Be3HgZn2Te6 (P3m1)

Be3HgZn2Te6 was built from Mg3HgZn2Te6 (P3m1; itself made from ZnTe by substitution) by replacing Mg by Be.

The geometry is from HSE06 (our DFT code, 420 eV cutoff) under symmetry constraints. Values from r2SCAN (our DFT code) and the machine-learned potential PET-OMat-S+D3(BJ) follow a separate relaxation.

Computing times, on virtual CPUs of a shared AMD EPYC server
Method | k-points | One run
HSE06 (our DFT code) | 7×7×1 | 2.1 min on 2 CPUs
HSE06 (VASP) | 4×4×1 | not given
r2SCAN (our DFT code) | 7×7×1 | 57 s on 1 CPU
rSCAN (VASP) | 7×7×1 | not given
DD-r2SCANH (VASP) | 4×4×1 | not given
PET-OMat-S+D3(BJ) | n/a | 1.6 s on 1 CPU
One run is the wall time to compute the 12-atom cell from scratch, at fixed geometry with those k-points, plus any analysis of its bands, orbitals and charges, which differs between methods. One run of DD-r2SCANH (VASP) leaves out the run for its permittivity. Semilocal runs correct the energies, forces and stresses of HSE06 (VASP) for a coarse k-mesh, and a single run's time leaves them out.

Spin-orbit coupling is left out of the properties listed below, though the crystal holds Hg and Te.

data_Be3HgZn2Te6
_symmetry_space_group_name_H-M 'P3m1'
_symmetry_Int_Tables_number 156
_cell_length_a 4.189
_cell_length_b 4.189
_cell_length_c 20.968
_cell_angle_alpha 90
_cell_angle_beta 90
_cell_angle_gamma 120
loop_
_atom_site_label
_atom_site_fract_x
_atom_site_fract_y
_atom_site_fract_z
Be1 0.3333 0.6667 0.1735
Be2 0.3333 0.6667 0.5003
Be3 0 0 0.6532
Zn1 0 0 0.0111
Zn2 0 0 0.3379
Te1 0 0 0.1375
Te2 0.3333 0.6667 0.2899
Te3 0 0 0.4639
Te4 0.3333 0.6667 0.6172
Te5 0 0 0.769
Te6 0.3333 0.6667 0.964
Hg1 0.3333 0.6667 0.8324

Property | HSE06 | r2SCAN | PET-OMat-S+D3(BJ)
Band gap (eV) | 1.53 | 1.11 | n/a
Formation energy (eV/atom) | −0.432 | −0.390 | −0.239
Volume per atom (Å³) | 26.56 | 26.62 | 25.91
Bulk modulus (GPa) | n/a | n/a | 50
Harmonic-mean electron mass (m_e) | n/a | 0.379 | n/a
Harmonic-mean hole mass (m_e) | n/a | 0.40 | n/a

In HSE06 the gap is indirect; the valence edge is mainly Te p.

At 0 K, PBEsol in our DFT code finds a vibration that is very soft or unstable.